Tetragonal RhPdNi2Sn2 from first principles

RhPdNi2Sn2 was modelled from RhPdNi2Ge2 (P4mm) by replacing Ge by Sn.

We optimised the atoms and lattice with plane-wave r2SCAN in VASP, keeping the symmetry. We then ran the hybrid HSE06 (VASP) and RPA@r2SCAN (VASP) on the result. For comparison we relaxed it with PBEsol (VASP).

Computing times, on virtual CPUs of a shared Intel Xeon server
Method | k-points | One run
r2SCAN (VASP) | 11×11×6 | not given
r2SCAN (GPAW) | 11×11×6 | 4 min on 8 CPUs
PBEsol (VASP) | 11×11×6 | not given
SCAN (VASP) | 11×11×6 | not given
HSE06 (VASP) | 10×10×6 | not given
RPA@r2SCAN (VASP) | n/a | not given
One run is the wall time to compute the 6-atom cell from scratch, at fixed geometry with those k-points, plus any analysis of its bands, orbitals and charges, which differs between methods. HSE06 (VASP) takes its exact exchange from every second k-point along each axis. The RPA's time for a cell covers about twenty starts of its program, on the primitive cell and several k-meshes, which count as one run.

The properties listed below are for a state with no moment on Ni. The RPA's numerical error is about 5 meV per atom in a crystal with a clear gap and 15 in one without, or at times three times that, so it doesn't resolve smaller differences. Its formation energies count from magnetic elements whose own energies can be 0.1 to 0.2 eV per atom off. HSE06 tends to make a metal's bands too wide and its moments too large, so a GGA is often nearer to measurement. The density of states is a broadened average over interpolated bands, and can be 20% or more from the value at the Fermi level itself.

Method | Formation energy (eV/atom) | Volume per atom (Å³) | Density of states at E_F (states/eV per atom)
r2SCAN | −0.260 | 15.58 | 0.45
HSE06 | n/a | n/a | 0.29
PBEsol | −0.306 | 15.30 | 0.47
RPA@r2SCAN | −0.317 | n/a | n/a

It has no band gap in r2SCAN, and the states at the Fermi level are mainly Ni d and Rh d. It has none in HSE06 either.

At 0 K, the machine-learned potential PET-OMat-S finds no imaginary vibration in a supercell of 48 atoms.

The crystal is tetragonal (P4mm). Its primitive cell in extended XYZ format, in Å:
6
Lattice="3.7597 0 0 0 0 -3.7597 0 6.6147 0" pbc="T T T"
Ni 1.88 0.003 0
Ni 0 0.003 -1.88
Sn 0 4.904 0
Sn 1.88 1.714 -1.88
Rh 0 2.271 0
Pd 1.88 4.34 -1.88